Tetragonal In5PBi2Sb2 from first principles

This crystal was derived from Ga5PAs2Sb2 (I-4m2; itself made from GaSb by substitution) by replacing Ga by B, then replacing As by Bi, then replacing B by In.

The geometry is from r2SCAN (VASP, 520 eV cutoff) under symmetry constraints. Values from PBEsol (VASP) and the machine-learned potential MACE-MPA-0 follow a separate relaxation.

Computing times, on virtual CPUs of a shared Intel Xeon server
Method | k-points | One run
r2SCAN (VASP) | 7×7×7 | 3.6 min on 8 CPUs
PBEsol (VASP) | 7×7×7 | 2.2 min on 6 CPUs
MACE-MPA-0 | n/a | under 1 s on 1 CPU
One run is the wall time to compute the 10-atom cell from scratch, at fixed geometry with those k-points, plus any analysis of its bands, orbitals and charges, which differs between methods.

The formation energy's elemental references include orthorhombic P. The density of states is a broadened average over interpolated bands, and can be 20% or more from the value at the Fermi level itself.

The crystal is tetragonal (I-4m2). Its primitive cell in POSCAR format:
In5PBi2Sb2
1.0
0 -4.5959 0
-4.5959 0 0
2.298 -2.298 -16.2696
P In Bi Sb
1 5 2 2
Direct
0.25 0.25 0.5
0.7909 0.2091 0.4181
0.2091 0.7909 0.5819
0.6078 0.3922 0.7845
0 0 0
0.3922 0.6078 0.2155
0.0538 0.4462 0.8924
0.4462 0.0538 0.1076
0.6584 0.8416 0.6832
0.8416 0.6584 0.3168

Property | Method and value
Formation energy (eV/atom) | r2SCAN gives −0.164, PBEsol gives −0.012, MACE-MPA-0 gives −0.060
Volume per atom (Å³) | r2SCAN gives 34.37, PBEsol gives 33.83, MACE-MPA-0 gives 35.13
Bulk modulus (GPa) | MACE-MPA-0 gives 41
Density of states at E_F (states/eV per atom) | r2SCAN gives 0.04, PBEsol gives 0.07

It has no band gap in r2SCAN.

At 0 K, MACE-MPA-0 finds no imaginary vibration in a supercell of 40 atoms.